TiWIr2 (P4/mmm)

TiWIr2 was modelled from TiWRu2 (Pmmm; itself made from TaRu by substitution) by replacing Ru by Ir.

We optimised the atoms and lattice with plane-wave PBEsol in VASP, keeping the symmetry. For comparison we relaxed it with the machine-learned potential MACE-MPA-0 and SCAN (VASP).

Computing times, on virtual CPUs of a shared server
Method | k-points | One run
PBEsol (VASP) | 13×13×6 | 80 s on 1 CPU
SCAN (VASP) | 13×13×6 | 2.6 min on 1 CPU
MACE-MPA-0 | n/a | under 1 s on 1 CPU
One run is the wall time to compute the 4-atom cell from scratch, at fixed geometry with those k-points, plus any analysis of its bands, orbitals and charges, which differs between methods.

The density of states is a broadened average over interpolated bands, and can be 20% or more from the value at the Fermi level itself. The Fermi velocity is from interpolated bands, which at times puts it 10 to 20% too low.

The crystal is tetragonal (P4/mmm). Its primitive cell in extended XYZ format, in Å:
4
Lattice="2.8013 0 0 0 2.8013 0 0 0 7.4961" pbc="T T T"
Ti 1.401 1.401 3.748
Ir 0 0 5.618
Ir 0 0 1.878
W 1.401 1.401 0

At 0 K, MACE-MPA-0 finds no imaginary vibration in a supercell of 64 atoms.

Property | Method and value
Formation energy (eV/atom) | PBEsol gives −0.536, MACE-MPA-0 gives −0.518
Volume per atom (Å³) | PBEsol gives 14.71, MACE-MPA-0 gives 14.88, SCAN gives 14.50
Bulk modulus (GPa) | MACE-MPA-0 gives 254
Density of states at E_F (states/eV per atom) | PBEsol gives 0.85, SCAN gives 0.71
Mean Fermi velocity (10⁵ m/s) | PBEsol gives 4.4, SCAN gives 5.0

It has no band gap in PBEsol, and the states at the Fermi level are mainly Ti d and Ir d.